Relaxed structures: NiHg

In NiHg, every Hg atom was replaced by Li, Fe, Ga or Pt. Each began in the structure of NiHg, and the atoms and the lattice relaxed within its symmetry.

NiHg (Pm-3m), relaxed in PBEsol (VASP):
{"group": "Pm-3m", "cell": {"a": 3.098}, "sites": [["Hg", "1b", 0.5, 0.5, 0.5], ["Ni", "1a", 0, 0, 0]]}

NiLi (Pm-3m), unstable to distortion according to a learned potential, relaxed in PBEsol (VASP):
{"group": "Pm-3m", "cell": {"a": 2.775}, "sites": [["Li", "1b", 0.5, 0.5, 0.5], ["Ni", "1a", 0, 0, 0]]}

NiPt (Pm-3m), held on the lattice of NiHg, spin-polarized, relaxed in PBEsol (VASP):
{"group": "Pm-3m", "cell": {"a": 3.098}, "sites": [["Ni", "1a", 0, 0, 0], ["Pt", "1b", 0.5, 0.5, 0.5]]}
